Sn2PbP2Se6 (P-3)

Sn2PbP2Se6 was built from Sn3As2Se6 (P-3) by replacing As by P, then replacing 33.3% of the Sn by Pb in an ordered pattern.

How was it computed?
VASP relaxed the cell in r2SCAN, with PBE PAW potentials (P, Se, Sn_d, Pb_d), a 450 eV cutoff, Gaussian smearing of 0.02 eV. That geometry also served for the hybrid HSE06 (VASP). A copy was also relaxed with PBEsol (VASP).

Computing times, on virtual CPUs of a shared Intel Xeon server
Method | k-points | One run
r2SCAN (VASP) | 4×4×4 | not given
r2SCAN (GPAW) | 4×4×4 | 2.2 min on 8 CPUs
PBEsol (VASP) | 4×4×4 | not given
MS2 (GPAW) | 4×4×4 | 2.9 min on 4 CPUs
TM (VASP) | 4×4×4 | not given
HSE06 (VASP) | 2×2×2 | not given
PBE0 (PySCF) | 2×2×2 | not given
One run is the wall time to compute the 11-atom cell from scratch, at fixed geometry with those k-points, plus any analysis of its bands, orbitals and charges, which differs between methods.

Spin-orbit coupling is left out of the properties listed below, though the crystal holds Pb. The formation energy's elemental references include orthorhombic P.

What does the calculation predict?
Method | Band gap (eV) | Formation energy (eV/atom) | Volume per atom (Å³) | Bulk modulus (GPa)
r2SCAN | 0.43 | −0.257 | 28.14 | 37
HSE06 | 0.71 | n/a | n/a | n/a
PBEsol | 0.08 | −0.218 | 27.09 | 38

In r2SCAN the gap is indirect; the valence edge is mainly Se p. PBE0 typically makes a semiconductor's gap 0.5 eV too wide. The hybrid PBE0 in the program PySCF disagrees on the band gap, giving 1.39 eV.

What is known of its stability?
At 0 K, PBEsol finds no imaginary vibration at the zone centre. Its r2SCAN energy of mixing from Sn3P2Se6 and Pb3P2Se6 in the P-3 structure is +6 meV/atom.

Where are the atoms?
The crystal is trigonal (P-3). Its primitive cell in extended XYZ format, in Å:
11
Lattice="7.3641 0 0 -3.6821 6.3775 0 0 0 6.5903" pbc="T T T"
P 0 4.252 0.745
P 3.682 2.126 5.846
Se 1.281 5.805 1.805
Se 2.401 0.573 4.786
Se 0.705 2.366 1.805
Se 2.977 4.012 4.786
Se -1.986 4.585 1.805
Se 5.668 1.793 4.786
Pb 0 0 0
Sn 0 4.252 4.349
Sn 3.682 2.126 2.241